Relaxed structures: Sc2BiAlO6

In Sc2BiAlO6, a fraction x of the Sc atoms was replaced by La. Every composition used one cell of 10 atoms with 2 of these sites, and the atoms and the lattice relaxed.

LaScBiAlO6 (R3), relaxed in PBE (VASP):
{"group": "R3", "cell": {"a": 5.773, "c": 13.919}, "sites": [["Al", "3a", 0, 0, 0.4877], ["Bi", "3a", 0, 0, 0.9785], ["La", "3a", 0, 0, 0.7173], ["O", "9b", 0.0644, 0.6854, 0.2327], ["O", "9b", 0.0938, 0.3874, 0.062], ["Sc", "3a", 0, 0, 0.2784]]}

La2BiAlO6 (R-3), relaxed in PBE (VASP):
{"group": "R-3", "cell": {"a": 5.958, "c": 13.81}, "sites": [["Al", "3a", 0, 0, 0], ["Bi", "3b", 0, 0, 0.5], ["La", "6c", 0, 0, 0.2343], ["O", "18f", 0.0375, 0.7542, 0.0829]]}
